Trigonal BaScPd2Ga2 from first principles

This crystal was derived from BaYPd2Ga2 (P-3m1) by replacing Y by Sc.

Method
r2SCAN: meta-GGA DFT (our DFT code), gave the structure
HSE06: hybrid DFT (our DFT code), relaxed for itself

Computing times, on virtual CPUs of a shared AMD EPYC server
Method | k-points | One run
r2SCAN (our DFT code) | 9×9×5 | 56 s on 1 CPU
r2SCAN+SOC (our DFT code) | 9×9×5 | 1.8 min on 1 CPU
SCAN+rVV10 (VASP) | 9×9×5 | not given
HSE06 (our DFT code) | 7×7×4 | 49 s on 4 CPUs
One run is the wall time to compute the 6-atom cell from scratch, at fixed geometry with those k-points, plus any analysis of its bands, orbitals and charges, which differs between methods.

The plasma energy is the unscreened one, from the bands' slopes on the Fermi surface, which was sampled on a fine grid of its own, and not on the k-mesh. It is not the plasmon's energy, which is shifted by transitions between bands. Among metals that have been measured, Drude fits to optical data mostly come within 10% of such values for simple and noble metals. They are up to about 40% lower for transition metals and their compounds, and lower still for strongly correlated ones. The mean over directions is a root mean square, and can be far from the value in any one direction: here the values in the basal plane and along c differ by a factor of up to 1.9. The resistivity is only the part that phonons cause in a perfect, ordered crystal, by the Boltzmann equation with harmonic phonons and no thermal expansion. In tests, half of 74 compounds measured 1.1 to 2 times r2SCAN's value, or 1.2 to 2.1 times PBEsol's, in part from their defects. A quarter measured more, carbides often several times as much, and a few about a third less than was computed. The mean over directions is the inverse of the mean conductivity, and is near a polycrystal's value. HSE06 tends to make a metal's bands too wide and its moments too large, so a GGA is often nearer to measurement.

Structure
The crystal is trigonal (P-3m1). Its primitive cell in JSON:
{"lattice_angstrom": [[4.4684, 0.0, 0.0], [-2.2342, 3.8698, 0.0], [0.0, 0.0, 7.6915]], "species": ["Ga", "Ga", "Sc", "Pd", "Pd", "Ba"], "fractional": [[0.3333, 0.6667, 0.6796], [0.6667, 0.3333, 0.3204], [0.0, 0.0, 0.5], [0.3333, 0.6667, 0.3253], [0.6667, 0.3333, 0.6747], [0.0, 0.0, 0.0]]}

Properties
Formation energy (eV/atom): r2SCAN gives −0.806, HSE06 gives −0.859
Volume per atom (Å³): r2SCAN gives 22.17, HSE06 gives 22.33
Resistivity from phonons at 300 K (mean over directions), in μΩ cm: r2SCAN gives 48.4
Drude plasma energy (mean over directions), in eV: r2SCAN gives 3.79

It has no band gap in r2SCAN. It has none in HSE06 either.

Stability
At 0 K, r2SCAN finds no imaginary vibration in a supercell of 108 atoms.